Relaxed structures: Ca5NbN4F2

One point defect at a time was put into Ca5NbN4F2: F vacancy; Ca vacancy (4-fold site); Ca interstitial. The perfect cell has 36 atoms. Its lattice was held, and the atoms relaxed.

A neutral F vacancy in Ca5NbN4F2 (Amm2), 36-atom cell, relaxed in r2SCAN:
35
Lattice="6.9902 4.8033 2.8927 -6.9902 4.8033 -2.8927 -6.9902 0 5.7854" pbc="T T T"
N -5.054 4.476 -1.701
Ca -4.966 6.206 -0.061
Ca -5.106 2.743 0.023
Ca -1.987 3.28 -0.044
Ca -1.874 6.762 0.012
N -1.88 9.23 1.154
F -0.149 3.06 1.398
F -6.979 2.935 1.731
N -3.521 3.236 1.784
N 3.264 3.188 1.781
N -3.522 6.414 1.776
F 0.04 6.419 1.827
N 3.688 6.388 1.773
Ca -2.214 1.428 2.745
Ca -4.869 8.171 2.781
Nb -3.552 4.839 2.924
Nb 3.561 4.779 2.88
Ca -1.745 7.583 2.945
Ca -5.267 1.917 2.971
Nb -10.483 4.815 2.955
Ca -7.021 5.048 2.999
Ca 0.049 4.463 3.226
N -1.986 5.019 4.03
N 2.084 5.179 4.072
N -5.086 4.754 4.166
N -8.965 5.041 4.186
F -7.079 2.258 4.623
N -3.712 1.595 4.699
N -3.285 8.07 4.672
F -6.829 7.345 4.973
Ca -2.129 3.192 5.626
Ca -4.858 6.594 5.711
Ca -6.954 9.557 5.688
Ca -5.252 3.123 5.805
Ca -1.7 6.502 5.833

A neutral F vacancy in Ca5NbN4F2 (Amm2), 36-atom cell, relaxed in PBEsol:
35
Lattice="6.9587 4.7629 2.8733 -6.9587 4.7629 -2.8733 -6.9587 0 5.7466" pbc="T T T"
N -5.032 4.432 -1.69
Ca -5.092 2.728 0.026
Ca -1.991 3.257 -0.049
Ca -4.924 6.141 -0.05
Ca -1.855 6.709 0.015
N -1.878 9.167 1.161
F -0.165 2.965 1.397
F -6.953 2.896 1.723
N 3.25 3.147 1.772
N -3.51 3.202 1.771
N 3.652 6.348 1.761
N -3.476 6.367 1.769
F 0.038 6.375 1.793
Ca -2.178 1.443 2.732
Ca -4.833 8.089 2.757
Ca -5.232 1.896 2.947
Nb 3.538 4.74 2.861
Nb -10.435 4.776 2.928
Nb -3.529 4.795 2.915
Ca -1.728 7.546 2.924
Ca -6.986 4.985 2.974
Ca 0.05 4.421 3.172
N -1.959 4.933 4.024
N 2.051 5.124 4.049
N -5.064 4.731 4.148
N -8.921 5.01 4.156
F -7.048 2.238 4.574
N -3.27 7.985 4.64
N -3.686 1.599 4.662
F -6.811 7.333 4.893
Ca -2.106 3.143 5.611
Ca -4.866 6.558 5.677
Ca -5.223 3.103 5.769
Ca -1.72 6.441 5.788
Ca 0.028 4.747 8.554

A neutral Ca vacancy (4-fold site) in Ca5NbN4F2 (Amm2), 36-atom cell, relaxed in r2SCAN:
35
Lattice="6.9902 4.8033 2.8927 -6.9902 4.8033 -2.8927 -6.9902 0 5.7854" pbc="T T T"
Ca -6.971 4.803 -2.629
N -4.96 4.803 -1.592
Ca -5.155 3 0.003
Ca -1.963 3.038 0.007
Ca -5.155 6.607 0.003
Ca -1.963 6.569 0.007
F -0.001 2.451 1.343
F -0.001 7.155 1.343
F -6.983 2.748 1.751
N -3.505 3.2 1.835
N 3.475 3.195 1.821
N -3.505 6.407 1.835
N 3.475 6.412 1.821
F -6.983 6.858 1.751
Ca -5.063 1.703 2.865
Ca -1.862 1.783 2.886
Ca -6.982 4.803 2.858
Ca -1.862 7.824 2.886
Ca -5.063 7.903 2.865
Nb -10.416 4.803 3.004
Nb -3.522 4.803 3.015
Nb 3.445 4.803 3.009
N -8.825 4.803 4.185
N -5.149 4.803 4.173
N -2.066 4.803 4.239
N 1.958 4.803 4.2
N 5.016 4.803 4.175
F -6.967 1.726 4.427
F -6.967 7.88 4.427
N -3.469 1.587 4.729
N -3.469 8.019 4.729
Ca -5.053 3.04 5.776
Ca -1.886 3.091 5.768
Ca -1.886 6.516 5.768
Ca -5.053 6.566 5.776

A neutral Ca vacancy (4-fold site) in Ca5NbN4F2 (Amm2), 36-atom cell, relaxed in PBEsol:
35
Lattice="6.9587 4.7629 2.8733 -6.9587 4.7629 -2.8733 -6.9587 0 5.7466" pbc="T T T"
Ca -6.935 4.763 -2.628
N -4.952 4.763 -1.566
Ca -5.117 2.97 0.002
Ca -1.946 3.018 0.01
Ca -1.946 6.508 0.01
Ca -5.117 6.555 0.002
F 0.005 2.432 1.341
F 0.005 7.094 1.341
F -6.957 2.757 1.706
F -6.957 6.769 1.706
N -3.489 3.162 1.82
N 3.468 3.16 1.81
N -3.489 6.364 1.82
N 3.468 6.365 1.81
Ca -5.041 1.69 2.85
Ca -5.041 7.836 2.85
Ca -1.864 1.77 2.867
Ca -6.96 4.763 2.856
Ca -1.864 7.755 2.867
Nb -10.379 4.763 2.987
Nb -3.512 4.763 2.993
Nb 3.446 4.763 2.994
N -5.131 4.763 4.146
N -8.793 4.763 4.161
N -2.056 4.763 4.213
N 1.958 4.763 4.177
N 5.015 4.763 4.16
F -6.942 1.737 4.392
F -6.942 7.789 4.392
N -3.462 1.583 4.697
N -3.462 7.942 4.697
Ca -5.03 3.024 5.742
Ca -1.884 3.064 5.731
Ca -5.03 6.502 5.742
Ca -1.884 6.462 5.731

A neutral Ca interstitial in Ca5NbN4F2 (Amm2), 36-atom cell, relaxed in r2SCAN:
37
Lattice="6.9902 4.8033 2.8927 -6.9902 4.8033 -2.8927 -6.9902 0 5.7854" pbc="T T T"
N -4.726 5.174 -1.525
Ca -4.893 3.213 -0.093
Ca -5.738 6.69 -0.034
Ca -2.918 6.493 0.08
Ca -1.8 3.331 0.302
Ca 0.042 9.298 0.473
F 1.071 7.254 0.887
F -0.361 1.877 1.241
N -2.158 8.881 1.225
N 3.186 3.45 1.669
F -6.874 2.704 1.796
N -3.41 3.274 1.925
N -4.472 6.217 1.884
N 3.946 6.462 2.096
Ca -6.776 5.018 2.467
Ca -2.056 1.281 2.78
Ca -5.042 1.957 2.95
Nb -3.637 4.837 3.017
Nb 3.424 4.807 3.032
Nb -10.284 4.855 2.985
Ca -4.991 8.184 3.034
Ca -1.801 7.621 3.11
Ca -0.193 4.851 3.327
N -8.61 4.85 4.087
F -0.428 2.641 4.194
N -5.206 4.439 4.178
F -7.047 7.833 4.168
N 1.897 5.049 4.269
F -6.685 1.315 4.453
N -2.214 5.254 4.458
N -3.395 1.569 4.686
N -3.43 8.032 4.832
Ca -6.953 5.783 5.366
Ca -2.062 3.236 5.748
Ca -5.234 2.665 5.844
Ca -4.123 5.934 5.872
Ca -1.508 6.885 6.137

A neutral Ca interstitial in Ca5NbN4F2 (Amm2), 36-atom cell, relaxed in PBEsol:
37
Lattice="6.9587 4.7629 2.8733 -6.9587 4.7629 -2.8733 -6.9587 0 5.7466" pbc="T T T"
N -4.71 5.142 -1.515
Ca -4.861 3.211 -0.09
Ca -5.7 6.682 -0.039
Ca -2.904 6.424 0.071
Ca -1.791 3.289 0.297
Ca 0.045 9.221 0.468
F 1.051 7.187 0.911
F -0.355 1.865 1.243
N -2.134 8.81 1.223
N 3.165 3.415 1.66
F -6.834 2.688 1.759
N -3.391 3.221 1.907
N -4.459 6.148 1.852
N 3.924 6.417 2.074
Ca -6.74 4.986 2.449
Ca -2.047 1.273 2.774
Ca -5.023 1.925 2.92
Nb -10.234 4.814 2.963
Nb -3.616 4.785 2.994
Nb 3.408 4.77 3.017
Ca -4.975 8.095 3.017
Ca -1.807 7.553 3.09
Ca -0.193 4.824 3.304
N -5.189 4.407 4.15
N -8.57 4.802 4.071
F -7.016 7.76 4.146
F -0.43 2.613 4.172
N 1.879 4.982 4.246
F -6.656 1.306 4.424
N -2.2 5.218 4.43
N -3.378 1.573 4.655
N -3.425 7.955 4.79
Ca -6.923 5.73 5.339
Ca -2.052 3.219 5.719
Ca -5.204 2.643 5.792
Ca -4.102 5.889 5.829
Ca -1.494 6.833 6.092
